Relaxed structures from a DFT study of interstitial C in BaTiO3 (R3m)

They can include metastable forms and reference structures, such as a clean host or a free molecule. Learned potentials proposed many of the starting structures, and made any amorphous part.

A periodic cell (Ba12CO36Ti12, charge +2), relaxed in r2SCAN:
61
Lattice="-5.6797 6.5584 -4.6628 2.8399 8.198 4.6628 5.6797 6.5584 -4.6628" pbc="T T T"
Ba 0.029 13.121 -9.282
Ba -0.014 9.872 -6.937
O 2.838 9.877 -6.942
O 1.334 12.315 -6.885
O -0.074 14.686 -6.888
O 1.427 17.197 -6.854
Ti -2.895 8.14 -5.657
Ti 0.095 13.172 -5.733
O 2.829 6.674 -4.717
O -2.844 6.609 -4.581
Ba -0.048 6.585 -4.623
O 4.277 9.031 -4.615
O 1.398 9.051 -4.611
Ba 2.836 11.495 -4.646
O 1.386 13.933 -4.602
Ba -0.011 16.36 -4.626
O 2.842 16.355 -4.554
O 1.487 18.813 -4.643
O -4.267 9.001 -4.522
O -1.403 9.013 -4.54
O 0 11.456 -4.519
O -1.431 13.979 -4.505
Ba -2.836 11.477 -4.319
Ti 0.036 9.84 -3.557
Ti 5.644 9.831 -3.528
Ti 2.81 14.87 -3.365
Ba 5.676 13.123 -2.481
Ba 0.029 3.29 -2.32
C 2.888 4.918 -2.3
O -1.327 5.726 -2.253
O 0.077 8.094 -2.253
Ba 2.841 8.177 -2.306
O 1.415 10.634 -2.264
O 4.216 10.646 -2.289
Ba -0.009 13.127 -2.27
O 2.816 13.111 -2.299
O 1.436 15.62 -2.262
O 4.255 15.587 -2.301
Ba -2.842 8.189 -2.241
O -1.418 10.636 -2.188
O -2.827 13.113 -2.181
O -1.353 15.693 -2.2
O 1.675 5.597 -2.109
O 2.854 3.548 -2.04
O 4.048 5.616 -1.993
Ti 2.818 11.435 -1.287
Ti -2.822 11.441 -1.183
Ti 5.739 16.443 -1.23
Ti -0.093 6.612 -1.125
O 4.14 12.232 -0.055
O -1.372 7.344 0.019
Ba 0.008 9.828 0.002
O 0.02 4.852 0.115
O 1.466 7.386 0.115
O 2.831 9.819 0.067
O -1.392 12.322 0.12
O 1.36 12.336 0.074
Ti 5.638 13.123 0.467
Ti 2.843 8.215 1.104
Ti 0.007 13.017 1.147
O 1.394 9.084 2.401

A periodic cell (Ba12CO36Ti12, charge +4), relaxed in r2SCAN:
61
Lattice="-5.6797 6.5584 -4.6628 2.8399 8.198 4.6628 5.6797 6.5584 -4.6628" pbc="T T T"
O -2.819 9.801 -6.956
O -1.365 12.225 -7.016
O 1.431 12.257 -6.965
O 2.849 9.792 -6.907
O -0.011 14.711 -6.936
Ti 2.968 8.29 -5.806
Ti 0.123 13.112 -5.839
Ba -0.019 6.607 -4.67
Ba 2.89 11.489 -4.67
O 1.429 13.791 -4.676
O -2.848 6.476 -4.587
O 2.851 6.507 -4.562
O -4.241 8.975 -4.649
O -1.395 9.01 -4.612
O 1.415 9.002 -4.626
O 4.254 9.035 -4.553
O 0.003 11.418 -4.637
Ba -2.796 11.511 -4.639
O -1.438 13.905 -4.618
O 2.835 16.353 -4.59
Ba 0.175 16.007 -4.542
Ti 0.022 9.806 -3.659
Ti 5.918 9.783 -3.585
Ti 2.98 14.784 -3.45
Ti 2.84 5.163 -3.269
Ba 5.848 13.349 -2.592
Ba -0.05 13.129 -2.352
Ba -0.016 3.291 -2.272
O -1.336 5.737 -2.269
Ba -2.792 8.142 -2.344
O 0.027 8.162 -2.281
Ba 2.877 8.25 -2.303
O -4.154 10.534 -2.33
O -1.361 10.637 -2.281
O 1.491 10.631 -2.324
O 2.838 13.065 -2.272
O 1.44 15.537 -2.254
O 4.257 15.527 -2.328
O -1.368 15.568 -2.289
Ba 2.876 17.986 -2.321
O 1.47 5.769 -2.213
O -2.859 12.998 -2.185
O 4.616 11.146 -1.576
Ti -0.065 6.629 -1.257
Ti -2.719 11.346 -1.338
Ti 0.033 16.414 -1.293
Ti 2.528 11.558 -1.177
C 5.004 11.852 -0.566
O 6.236 12.07 -0.241
O -1.407 7.378 0.015
O 1.512 7.462 0.024
Ba -0.012 9.84 0.026
O 2.887 9.863 0.037
O 1.345 12.268 0.019
O -1.487 12.276 0.091
O 0.013 4.836 0.156
O 4.102 12.383 0.171
Ti 2.89 8.29 1.032
Ti -0.129 13.145 1.106
O 1.452 9.086 2.411
Ba 2.856 8.202 4.62

A periodic cell (Ba12CO36Ti12), relaxed in r2SCAN:
61
Lattice="-5.6797 6.5584 -4.6628 2.8399 8.198 4.6628 5.6797 6.5584 -4.6628" pbc="T T T"
Ba 0.008 9.859 -6.994
O 0.057 14.72 -6.951
O -2.823 9.832 -6.929
O 2.853 9.824 -6.914
O -1.382 12.31 -6.92
O 1.418 12.31 -6.928
O 1.425 17.237 -6.945
Ti -0.022 13.183 -5.931
Ba -2.785 11.51 -4.674
Ba 2.789 11.515 -4.717
O 2.819 6.512 -4.573
O -2.825 6.558 -4.579
Ba -0.008 6.577 -4.647
O -4.162 8.998 -4.63
O -1.364 9.041 -4.584
O 1.421 9.04 -4.583
O 4.305 9.074 -4.55
O 0.021 11.457 -4.567
O 4.265 13.927 -4.585
O 1.454 13.965 -4.596
O 2.853 16.457 -4.641
Ba 0.142 16.35 -4.51
Ti 5.798 9.848 -3.692
Ti -0.003 9.851 -3.581
Ti 2.841 14.664 -3.476
Ba 2.743 8.035 -2.376
C 4.312 10.842 -2.449
Ba -0.005 3.285 -2.33
O 1.384 5.721 -2.276
Ba -2.82 8.201 -2.309
O -1.429 10.678 -2.271
O -2.835 13.117 -2.261
Ba -0.039 13.122 -2.331
Ba 5.732 13.204 -2.327
O 2.777 13.254 -2.271
O 4.286 15.618 -2.258
O -1.401 5.759 -2.248
O 0.008 8.176 -2.244
O 1.464 10.689 -2.24
O -1.368 15.591 -2.245
O 1.436 15.62 -2.248
O 4.011 10.048 -1.55
Ti -0.026 6.55 -1.233
Ti -2.848 11.433 -1.231
Ti -0.002 16.389 -1.222
Ti 5.662 16.413 -1.239
Ti 2.719 11.48 -1.101
O 0.089 4.889 0.002
O 4.249 7.435 0.041
Ba -0.047 9.825 0.017
O 4.279 12.278 0.038
Ba 8.512 14.748 -0.002
O 1.448 7.382 0.081
O -1.385 12.337 0.077
O 7.076 12.316 0.062
O 1.391 12.367 0.068
O 2.622 9.854 0.304
Ti 2.824 8.199 1.098
Ti 5.662 13.073 1.077
Ti -0.05 13.153 1.103
O 1.379 9.009 2.502

A periodic cell (Ba12CO36Ti12, atomic moments summing to 1.4 μB), relaxed in r2SCAN:
61
Lattice="-5.6797 6.5584 -4.6628 2.8399 8.198 4.6628 5.6797 6.5584 -4.6628" pbc="T T T"
Ba 0.011 9.848 -6.98
O 1.443 12.298 -6.959
O -2.816 9.824 -6.925
O 2.853 9.807 -6.93
O -1.371 12.32 -6.919
O 0.043 14.73 -6.949
Ti -0.07 13.22 -5.875
Ba 5.667 6.555 -4.655
O 4.313 8.981 -4.671
Ba -2.787 11.509 -4.682
Ba 2.798 11.505 -4.712
O -2.822 6.544 -4.58
O 2.834 6.51 -4.579
Ba 0.003 6.606 -4.65
O -4.171 8.981 -4.648
O -1.372 9.043 -4.578
O 1.417 9.048 -4.575
O 0.013 11.46 -4.572
O 1.452 13.948 -4.588
O 4.256 13.919 -4.567
O 2.855 16.37 -4.576
O 1.402 18.858 -4.599
Ba 0.126 16.376 -4.528
Ti 5.798 9.855 -3.69
Ti -0.003 9.866 -3.569
Ti -2.949 4.987 -3.508
Ti 2.872 14.737 -3.523
C 4.367 10.761 -2.526
Ba 2.758 8.096 -2.382
Ba -0.001 3.296 -2.328
O 1.403 5.74 -2.273
O -1.39 5.761 -2.25
Ba -2.818 8.208 -2.307
O -4.187 10.648 -2.299
O -1.415 10.675 -2.253
Ba -0.042 13.146 -2.335
Ba 5.715 13.172 -2.324
O -1.379 15.576 -2.259
O 4.281 15.586 -2.253
O 0.009 8.175 -2.237
O 1.432 10.714 -2.232
O -2.826 13.079 -2.244
O 2.808 13.147 -2.233
O 1.428 15.59 -2.239
O 3.966 10.15 -1.513
Ti -2.84 11.472 -1.255
Ti -0.001 6.555 -1.244
Ti -0.006 16.387 -1.222
Ti 5.712 16.428 -1.219
Ti 2.636 11.608 -1.09
O 0.102 4.876 -0.013
O 4.265 7.428 0.02
Ba -0.056 9.835 0.018
O 1.451 7.37 0.078
O -1.388 12.323 0.08
O 1.4 12.348 0.071
O 4.264 12.31 0.065
O 2.608 9.847 0.313
Ti 2.78 8.252 1.121
Ti 5.658 13.084 1.073
O 1.382 8.961 2.456

A periodic cell (Ba12CO36Ti12, charge -2), relaxed in r2SCAN:
61
Lattice="-5.6797 6.5584 -4.6628 2.8399 8.198 4.6628 5.6797 6.5584 -4.6628" pbc="T T T"
Ba 0.019 13.126 -9.24
Ba 0.01 9.833 -6.909
O 2.795 9.889 -6.935
O 1.362 12.312 -6.892
O 0.001 14.749 -6.897
O -2.784 9.82 -6.814
O -1.407 12.347 -6.819
Ti 0.032 13.118 -5.795
Ti 2.918 8.173 -5.713
Ti -2.829 8.272 -5.685
O 4.274 8.973 -4.69
O -2.867 6.559 -4.558
Ba -0.027 6.622 -4.582
O 2.874 6.657 -4.592
O -4.241 8.994 -4.598
O 1.385 9.047 -4.565
Ba 2.838 11.499 -4.624
O 1.413 13.906 -4.574
O 4.227 13.951 -4.577
O 2.813 16.423 -4.588
O -1.442 9.024 -4.539
Ba -2.841 11.496 -4.546
O -0.021 11.465 -4.542
O -1.454 13.957 -4.54
Ba 0.105 16.267 -4.5
Ti -2.766 4.91 -3.423
Ti 2.887 4.92 -3.382
Ti 0.049 9.862 -3.441
Ti 5.642 9.893 -3.372
Ti 2.875 14.726 -3.368
O 4.109 10.453 -2.563
Ba 5.771 13.22 -2.363
O -1.445 5.741 -2.274
O 7.005 10.666 -2.256
O 2.82 13.115 -2.266
O 4.221 15.563 -2.28
Ba -0.013 3.278 -2.193
O 1.406 5.791 -2.191
Ba -2.844 8.216 -2.234
O -0.029 8.198 -2.235
Ba 2.839 8.186 -2.246
O -1.503 10.684 -2.221
O 1.314 10.65 -2.246
Ba -0.008 13.136 -2.242
O 1.426 15.561 -2.223
Ti 0.057 6.58 -1.104
Ti -2.795 11.486 -1.057
Ti 2.809 11.465 -1.098
O 4.64 11.713 -0.75
O 1.395 7.397 0.048
O 0 4.934 0.065
Ba -0.019 9.843 0.082
O 2.814 9.827 0.076
O -1.501 12.301 0.061
O 1.278 12.301 0.073
O 7.07 12.344 0.14
C 4.151 12.418 0.262
Ti 2.911 8.236 1.239
O 2.807 6.582 2.418
O 4.222 9.017 2.392
O 1.383 9.051 2.381

A periodic cell (Ba12CO36Ti12, charge -1, atomic moments summing to 0.7 μB), relaxed in r2SCAN:
61
Lattice="-5.6797 6.5584 -4.6628 2.8399 8.198 4.6628 5.6797 6.5584 -4.6628" pbc="T T T"
Ba 0.015 9.852 -6.987
O 0.05 14.724 -6.955
O -2.82 9.835 -6.928
O 2.854 9.826 -6.925
O -1.39 12.312 -6.925
O 1.409 12.315 -6.931
Ti -0.016 13.181 -5.926
Ba -2.801 11.508 -4.674
Ba 2.805 11.503 -4.701
O 2.821 6.511 -4.585
O -2.824 6.561 -4.577
Ba -0.005 6.584 -4.649
O -4.177 8.994 -4.642
O -1.376 9.042 -4.585
O 1.413 9.043 -4.585
O 4.294 9.002 -4.629
O 0.012 11.465 -4.576
O 4.264 13.932 -4.589
O 1.448 13.967 -4.598
O 2.859 16.457 -4.639
Ba 0.134 16.368 -4.524
Ti 0.001 9.867 -3.564
Ti 5.734 9.879 -3.64
Ti 2.848 14.682 -3.458
C 4.315 10.843 -2.465
Ba 2.751 8.061 -2.387
Ba 0 3.293 -2.316
O 1.387 5.729 -2.275
Ba -2.825 8.202 -2.307
O -4.194 10.667 -2.3
O -1.406 10.678 -2.276
O 1.432 10.69 -2.255
O -2.827 13.111 -2.258
Ba -0.029 13.132 -2.321
O 2.779 13.248 -2.278
Ba 5.719 13.178 -2.322
O -1.373 15.588 -2.254
O 1.435 15.618 -2.251
O 4.284 15.612 -2.262
O -1.403 5.761 -2.25
O 0.004 8.173 -2.245
O 3.993 10.03 -1.516
Ti -0.023 6.558 -1.225
Ti -2.843 11.435 -1.227
Ti -0.017 16.406 -1.194
Ti 5.706 16.416 -1.221
Ti 2.762 11.463 -1.129
O 0.075 4.888 -0.001
O 4.248 7.43 0.041
Ba -0.047 9.829 0.022
Ba -2.837 14.751 0.003
O 1.441 7.373 0.073
O -1.379 12.338 0.077
O 4.272 12.293 0.064
O 7.077 12.314 0.062
O 1.393 12.371 0.067
O 2.608 9.851 0.317
Ti 2.824 8.207 1.107
Ti -0.027 13.137 1.102
Ti 5.662 13.08 1.087
O 1.379 8.99 2.474

A periodic cell (Ba12CO36Ti12, charge +1, atomic moments summing to 0.7 μB), relaxed in r2SCAN:
61
Lattice="-5.6797 6.5584 -4.6628 2.8399 8.198 4.6628 5.6797 6.5584 -4.6628" pbc="T T T"
Ba -0.002 9.854 -6.986
O -2.82 9.815 -6.931
O 2.851 9.813 -6.912
O -1.373 12.317 -6.916
O 1.436 12.294 -6.948
O 0.066 14.722 -6.944
O 1.41 17.217 -6.939
Ti -0.074 13.213 -5.891
Ba 5.653 6.553 -4.654
Ba -2.779 11.51 -4.692
Ba 2.779 11.51 -4.736
O -2.83 6.539 -4.579
O 2.831 6.511 -4.575
Ba -0.005 6.601 -4.644
O -4.151 8.98 -4.645
O -1.364 9.038 -4.576
O 1.423 9.042 -4.573
O 0.017 11.455 -4.56
O 1.457 13.942 -4.58
O 4.26 13.909 -4.561
O 2.853 16.363 -4.574
O 4.327 9.079 -4.535
Ba 0.137 16.36 -4.516
Ti 5.869 9.819 -3.723
Ti -0.001 9.851 -3.577
Ti -2.971 4.993 -3.51
Ti 2.855 14.709 -3.549
C 4.343 10.83 -2.529
Ba 2.741 8.055 -2.373
Ba -0.011 3.291 -2.325
O 1.395 5.729 -2.285
Ba -2.809 8.201 -2.304
O -1.451 10.673 -2.25
Ba -0.057 13.139 -2.338
Ba 5.739 13.216 -2.333
O -1.372 15.578 -2.251
O -1.395 5.756 -2.249
O 0.009 8.172 -2.231
O 1.462 10.706 -2.22
O -2.838 13.078 -2.245
O 2.797 13.162 -2.222
O 1.435 15.587 -2.243
O 4.295 15.601 -2.241
O 4.028 10.132 -1.604
Ti -2.846 11.479 -1.251
Ti 0.019 16.373 -1.252
Ti -0.008 6.529 -1.245
Ti 5.649 16.416 -1.239
Ti 2.616 11.624 -1.07
O 0.131 4.88 -0.005
O 4.265 7.435 0.023
Ba -0.051 9.831 0.018
O 4.27 12.281 0.037
O 1.461 7.391 0.089
O -1.407 12.318 0.078
O 1.387 12.348 0.074
O 7.073 12.301 0.066
O 2.659 9.856 0.274
Ti 2.796 8.255 1.103
Ti 5.654 13.074 1.065
O 1.396 9.006 2.487

A periodic cell (Ba12CO36Ti12, charge +3, atomic moments summing to 0.9 μB), relaxed in r2SCAN:
61
Lattice="-5.6797 6.5584 -4.6628 2.8399 8.198 4.6628 5.6797 6.5584 -4.6628" pbc="T T T"
Ba 0.026 13.123 -9.282
Ba 0.019 9.861 -6.928
O 2.843 9.868 -6.939
O 1.337 12.316 -6.878
O -0.068 14.681 -6.892
O 1.422 17.199 -6.851
Ti 0.137 13.197 -5.712
Ti -2.902 8.102 -5.631
O 2.823 6.65 -4.727
O -2.844 6.594 -4.573
Ba -0.051 6.592 -4.616
O -1.415 9.024 -4.554
O 4.279 9.028 -4.616
O 1.393 9.051 -4.604
Ba 2.834 11.49 -4.646
O 1.396 13.942 -4.594
Ba -0.018 16.366 -4.635
O 1.446 18.835 -4.642
O -4.25 9.012 -4.549
O -0.023 11.458 -4.538
O -1.439 13.95 -4.533
O 2.833 16.368 -4.538
Ba -2.837 11.478 -4.257
Ti 0.035 9.84 -3.563
Ti 5.639 9.847 -3.523
Ti 2.805 14.899 -3.353
Ba 5.684 13.124 -2.467
Ba 0.007 3.268 -2.318
O 0.068 8.09 -2.251
Ba 2.839 8.211 -2.308
O 1.414 10.64 -2.269
O 4.221 10.651 -2.301
Ba -0.016 13.127 -2.269
O 2.814 13.103 -2.288
O 1.439 15.618 -2.254
O 4.253 15.588 -2.295
C 2.9 4.895 -2.167
O 1.731 5.557 -2.232
O -1.329 5.724 -2.248
Ba -2.847 8.205 -2.243
O -1.426 10.641 -2.174
O -2.829 13.106 -2.169
O -1.342 15.683 -2.207
O 2.875 3.568 -2.121
O 4.028 5.587 -2.105
Ti 2.804 11.467 -1.302
Ti -2.817 11.453 -1.158
Ti 5.747 16.437 -1.231
Ti -0.138 6.635 -1.094
O 4.173 12.243 -0.066
O -1.39 7.354 0.027
Ba 0.012 9.833 0.002
O 0.039 4.855 0.093
O 1.467 7.359 0.089
O 2.835 9.805 0.071
O -1.398 12.319 0.132
O 1.367 12.33 0.078
Ti 5.622 13.136 0.527
Ti 2.843 8.214 1.084
Ti 0.013 13.012 1.159
O 1.393 9.074 2.397

A periodic cell (Ba12CO36Ti12, charge +2), relaxed in r2SCAN:
61
Lattice="-5.6797 6.5584 -4.6628 2.8399 8.198 4.6628 5.6797 6.5584 -4.6628" pbc="T T T"
Ba 0 9.834 -6.988
O 1.271 12.376 -7.022
O -2.852 9.793 -6.942
O 2.795 9.851 -6.888
Ti -0.27 13.26 -6.432
Ti 2.949 8.251 -5.843
C 0.559 12.803 -4.756
O 4.261 9.014 -4.652
Ba -2.811 11.488 -4.673
Ba 0.019 16.398 -4.664
O 2.801 6.547 -4.636
Ba -0.021 6.562 -4.635
O -1.379 9.126 -4.567
O 1.361 9.095 -4.562
Ba 3.001 11.399 -4.624
O 4.193 13.953 -4.559
O 2.773 16.315 -4.583
O -2.855 6.566 -4.535
O 0.258 11.655 -4.273
O 1.401 13.639 -4.279
Ti 5.803 9.899 -3.571
Ti -2.836 4.933 -3.507
Ti 0.002 9.697 -3.404
Ti 3.002 14.825 -3.399
O 4.097 5.634 -2.375
Ba 2.754 8.263 -2.377
O 5.68 8.376 -2.38
O 1.336 5.784 -2.28
Ba -2.826 8.199 -2.307
O -0.026 8.225 -2.264
O -4.239 10.676 -2.328
O 4.248 10.702 -2.289
O -2.817 13.074 -2.288
Ba 5.718 13.138 -2.344
O -1.383 15.564 -2.293
O 4.235 15.6 -2.276
O -1.446 5.776 -2.218
O 1.455 10.646 -2.17
O -1.434 10.685 -2.242
O 2.878 13.117 -2.173
O 1.396 15.588 -2.234
Ba -0.023 13.149 -2.04
Ti 2.883 11.485 -1.257
Ti 0.008 16.42 -1.271
Ti 0.022 6.488 -1.196
Ti -2.811 11.494 -1.229
O 4.187 7.416 -0.106
O 1.398 2.51 0.031
O 0.029 4.953 0.028
O 1.418 7.405 0.047
Ba 0.015 9.864 0.045
O 7.048 12.302 0.007
O 2.855 9.811 0.085
O -1.453 12.293 0.096
O 1.358 12.338 0.144
O 4.249 12.268 0.072
Ti 2.879 8.2 1.001
Ti 5.654 13.101 0.989
Ba 2.857 11.474 2.297
O 1.363 9.06 2.384
Ba 2.861 8.206 4.486

A periodic cell (Ba12CO36Ti12), relaxed in r2SCAN:
61
Lattice="-5.6797 6.5584 -4.6628 2.8399 8.198 4.6628 5.6797 6.5584 -4.6628" pbc="T T T"
Ba 0.016 13.121 -9.287
O -2.839 9.826 -6.896
Ba 0.014 9.848 -6.949
O 2.832 9.836 -6.936
O -1.402 12.276 -6.925
O 1.392 12.327 -6.904
O 1.522 16.648 -6.402
Ti 0.028 13.065 -5.856
Ba 0.031 6.553 -4.657
Ba -2.749 11.492 -4.731
O 2.869 6.538 -4.567
O -2.84 6.558 -4.585
O -1.396 9.051 -4.593
O 1.403 9.065 -4.591
O 4.234 9.054 -4.63
O 0 11.539 -4.601
Ba 2.842 11.489 -4.64
O 1.431 14.009 -4.621
O 4.234 13.977 -4.603
O -4.277 9.078 -4.509
O 2.971 16.423 -4.423
Ti 2.848 14.756 -3.555
Ti 5.604 9.679 -3.495
Ti 0.022 9.762 -3.514
Ba 0.017 3.28 -2.314
O -1.427 5.737 -2.336
O 1.404 5.778 -2.272
Ba -2.724 8.065 -2.331
O 5.569 8.145 -2.319
Ba 2.829 8.174 -2.294
O 0.002 8.282 -2.318
O 1.457 10.698 -2.278
O 4.303 10.694 -2.258
Ba 0.029 13.12 -2.319
O 2.843 13.14 -2.278
Ba 5.595 13.238 -2.302
O -2.768 13.286 -2.255
O -1.494 10.704 -2.247
O -1.415 15.648 -2.216
O 1.381 15.601 -2.226
O 4.296 15.591 -2.195
Ti 2.859 11.424 -1.199
Ti 0.021 16.397 -1.191
Ti 5.69 16.437 -1.243
Ti 0.057 6.46 -1.119
Ti -2.739 11.471 -1.073
O -0.089 4.975 -0.087
Ba 0.033 9.828 0.013
O 2.829 9.922 0.016
O 7.076 12.288 0.034
O 1.41 7.373 0.067
O 4.215 7.435 0.081
O -1.407 12.346 0.06
O 1.393 12.328 0.058
O 4.286 12.334 0.084
Ba 5.565 9.805 0.178
Ti 0.079 13.131 1.12
Ti 5.7 13.128 1.087
Ti 2.851 8.111 1.21
C 1.393 4.461 2.116
O 1.392 9.069 2.393

A periodic cell (Ba12CO36Ti12, charge -1, atomic moments summing to 0.7 μB), relaxed in r2SCAN:
61
Lattice="-5.6797 6.5584 -4.6628 2.8399 8.198 4.6628 5.6797 6.5584 -4.6628" pbc="T T T"
O -2.757 9.816 -6.932
O 2.914 9.838 -6.913
O -1.344 12.35 -6.909
O 1.471 12.328 -6.913
O 0.052 14.768 -6.913
O 1.471 17.259 -6.89
Ba 0.051 9.979 -6.833
Ti 2.787 8.253 -5.825
Ti 0.008 13.173 -5.839
C 3.241 16.26 -4.894
O -2.824 6.524 -4.558
Ba -5.65 6.606 -4.629
Ba 0.025 6.59 -4.602
O 2.87 6.593 -4.591
O 1.524 9.022 -4.643
O -4.225 9.052 -4.577
O -1.338 9.052 -4.586
O 4.344 9.051 -4.583
Ba -2.812 11.515 -4.648
O 0.097 11.51 -4.589
Ba 2.875 11.501 -4.643
O -1.355 13.966 -4.61
O 1.493 14.001 -4.579
O 2.301 16.664 -4.089
Ti 5.72 9.857 -3.556
Ti 2.82 4.986 -3.526
Ti 2.825 14.774 -3.468
Ti -0.067 9.917 -3.45
Ba -2.83 8.164 -2.389
O -1.302 10.737 -2.401
Ba 0.038 3.301 -2.312
O 1.515 5.735 -2.297
O -1.327 5.752 -2.267
Ba 2.866 8.219 -2.306
O 1.498 10.699 -2.262
O 4.276 10.701 -2.267
O -2.754 13.144 -2.299
O 2.91 13.121 -2.266
Ba 5.706 13.142 -2.297
Ba 0.014 13.152 -2.306
O 4.314 15.623 -2.277
O 0.06 8.211 -2.248
O -1.356 15.616 -2.245
O 1.409 15.498 -2.108
Ti 2.857 11.502 -1.214
Ti 0.043 16.416 -1.237
Ti -0.048 6.611 -1.149
Ti -2.902 11.548 -1.122
Ba 5.547 9.856 -0.011
O 7.122 12.461 0.012
O 0.092 4.888 0.07
O -1.291 7.247 0.062
O 1.513 7.401 0.069
Ba 0.155 9.87 0.056
O 2.883 9.86 0.064
O -1.381 12.314 0.102
O 1.446 12.332 0.055
O 4.317 12.347 0.074
Ti -0.001 13.135 1.125
Ti 2.818 8.192 1.193
O 1.498 9.009 2.373

A periodic cell (Ba12CO36Ti12, charge -2), relaxed in r2SCAN:
61
Lattice="-5.6797 6.5584 -4.6628 2.8399 8.198 4.6628 5.6797 6.5584 -4.6628" pbc="T T T"
Ba -0.009 9.829 -6.964
O 2.822 9.83 -6.953
O 1.391 12.3 -6.965
O -2.826 9.818 -6.933
O -1.402 12.308 -6.927
O 0.026 14.732 -6.918
Ti -0.006 13.116 -5.876
Ti -2.851 8.226 -5.762
Ti 2.894 8.233 -5.804
O -4.271 8.972 -4.664
O 4.275 8.951 -4.723
Ba 2.799 11.528 -4.729
Ba 2.843 21.294 -4.65
O -2.842 6.525 -4.603
Ba -0.012 6.579 -4.633
O 2.841 6.555 -4.621
O -1.478 8.994 -4.621
O 1.411 9.033 -4.602
O -0.022 11.445 -4.616
Ba -2.827 11.476 -4.641
O -1.424 13.939 -4.593
O 1.429 13.923 -4.603
O 4.251 13.961 -4.591
O 2.835 16.394 -4.604
Ba 0.078 16.307 -4.491
Ti 5.661 9.841 -3.465
Ti 0.07 9.858 -3.461
Ti 2.868 14.742 -3.463
C 3.968 10.447 -2.559
Ba 0.003 3.271 -2.297
O -1.404 5.74 -2.266
Ba 2.793 8.085 -2.299
Ba -2.828 8.175 -2.296
O -0.017 8.179 -2.288
O -4.174 10.625 -2.317
O -1.466 10.669 -2.255
O 1.251 10.659 -2.281
O -2.841 13.1 -2.26
Ba -0.011 13.123 -2.31
O 2.851 13.098 -2.283
Ba 5.757 13.274 -2.346
O 1.439 15.549 -2.256
O -1.424 15.558 -2.286
O 4.242 15.581 -2.284
O 1.41 5.754 -2.215
O 4.735 11.091 -1.685
Ti -0.016 6.495 -1.177
Ti -2.856 11.433 -1.225
Ti 2.869 11.495 -1.143
Ba -0.016 9.826 0.022
O 2.862 9.83 0.048
O 7.038 12.293 0.049
O 0.023 4.944 0.053
O 1.447 7.409 0.067
O -1.425 12.305 0.077
O 1.365 12.29 0.051
O 4.175 12.428 0.237
Ti 2.867 8.225 1.13
Ti -0.029 13.082 1.109
Ti 5.655 13.081 1.13
O 1.417 9.05 2.351

A periodic cell (Ba26CO78Ti26, charge +2), relaxed in r2SCAN:
131
Lattice="-2.8399 11.4772 -4.6628 -8.5196 -1.6396 -9.3255 -5.6797 6.5584 9.3255" pbc="T T T"
O -9.91 4.131 -11.556
O -9.934 9.058 -11.544
Ti -11.349 9.832 -10.559
O -8.519 3.282 -9.258
Ba -8.499 8.202 -9.269
O -9.955 5.768 -9.247
O -11.354 8.18 -9.247
O -12.801 10.68 -9.237
O -9.93 10.679 -9.187
O -7.133 10.682 -9.169
O -14.194 13.093 -9.224
Ti -8.5 1.599 -8.252
Ti -11.342 6.556 -8.281
Ti -8.501 11.48 -8.151
Ba -8.507 4.909 -6.996
Ba -5.671 9.833 -6.976
Ba -11.342 9.854 -7.017
O -8.494 -0.017 -6.927
O -9.946 2.467 -6.911
O -7.063 2.461 -6.919
O -11.348 4.882 -6.926
O -5.674 4.879 -6.894
O -9.907 7.401 -6.915
O -7.117 7.392 -6.892
O -8.512 9.823 -6.874
O -12.759 12.325 -6.893
O -9.97 12.323 -6.875
Ti -11.334 3.255 -5.922
Ti -5.674 3.285 -5.905
Ti -8.496 8.189 -5.904
Ti -11.357 13.118 -5.907
Ba -11.335 6.542 -4.832
Ba -8.517 1.645 -4.65
Ba -5.683 6.561 -4.659
Ba -14.209 11.49 -4.664
O -9.916 4.11 -4.584
O -7.132 4.122 -4.574
O -4.243 4.127 -4.573
O -8.524 6.546 -4.58
O -12.791 9.037 -4.625
O -4.276 9.027 -4.557
O -9.979 9.063 -4.597
O -5.665 11.445 -4.553
O -11.38 11.506 -4.587
Ba -8.497 11.483 -4.643
Ba -2.845 11.46 -4.649
O -9.876 13.936 -4.553
O -5.687 1.63 -4.516
O -7.08 9.025 -4.548
O -12.789 14.006 -4.533
O -15.531 14.054 -4.542
Ti -8.519 4.915 -3.595
Ti -2.86 4.937 -3.592
Ti -5.67 9.831 -3.571
Ti -11.314 9.9 -3.619
Ti -14.149 14.598 -3.379
O -10.084 5.828 -2.369
Ba -14.32 8.245 -2.371
Ba -11.358 3.261 -2.323
Ba -5.674 3.284 -2.325
O -12.944 5.641 -2.326
Ba -8.494 8.2 -2.317
Ba -2.84 8.199 -2.331
O -11.38 8.392 -2.342
O -12.825 10.712 -2.254
O -9.913 10.692 -2.267
Ba -11.316 13.113 -2.299
Ba -5.656 13.103 -2.319
O -4.264 0.835 -2.206
O -8.535 3.284 -2.229
O -2.852 3.259 -2.229
O -7.091 5.763 -2.227
O -4.286 5.76 -2.247
O -5.68 8.174 -2.223
O -7.12 10.656 -2.214
O -4.218 10.674 -2.233
O -14.193 13.133 -2.244
O -8.491 13.077 -2.221
O -12.724 15.545 -2.138
Ti -11.617 6.707 -1.748
Ti -5.662 6.559 -1.255
Ti -2.839 1.634 -1.235
Ti -14.18 11.391 -1.19
Ti -8.507 11.477 -1.242
C -10.779 6.228 -0.075
Ba -8.324 4.814 0.035
Ba -2.839 4.916 0.002
O -12.847 7.425 -0.049
Ba -11.343 9.838 0.023
Ba -5.657 9.847 0
Ba -8.5 14.741 0.007
O -4.252 2.456 0.113
O -1.391 2.48 0.094
O -5.635 4.877 0.1
O -7.15 7.364 0.123
O -4.236 7.398 0.08
O -8.577 9.713 0.105
O -12.746 12.296 0.095
O -9.949 12.284 0.1
O -7.077 12.29 0.106
O -11.329 14.705 0.132
O -11.069 5.081 0.412
O -9.93 7.058 0.405
Ti -5.62 3.254 1.103
Ti -11.34 13.108 1.088
Ti -5.677 13.115 1.084
Ti -8.344 8.248 1.275
Ba -5.634 6.535 2.327
Ba -8.512 11.489 2.342
O -7.093 4.101 2.44
O -4.215 4.087 2.422
O -9.961 9.004 2.443
O -7.102 9.022 2.396
O -4.302 9.048 2.403
O -5.685 11.451 2.419
O -9.907 13.927 2.44
O -7.113 13.951 2.438
O -8.534 16.343 2.421
O -8.459 6.533 2.514
Ba -11.392 6.584 2.64
Ti -8.476 4.911 3.443
Ti -8.529 14.757 3.4
Ti -5.587 9.896 3.469
O -4.296 5.743 4.721
Ba -8.525 8.202 4.711
O -5.704 8.17 4.71
O -7.141 10.682 4.741
O -7.104 5.708 4.768
O -8.508 13.11 4.772
Ti -5.699 6.536 5.679
O -7.164 7.394 7.084
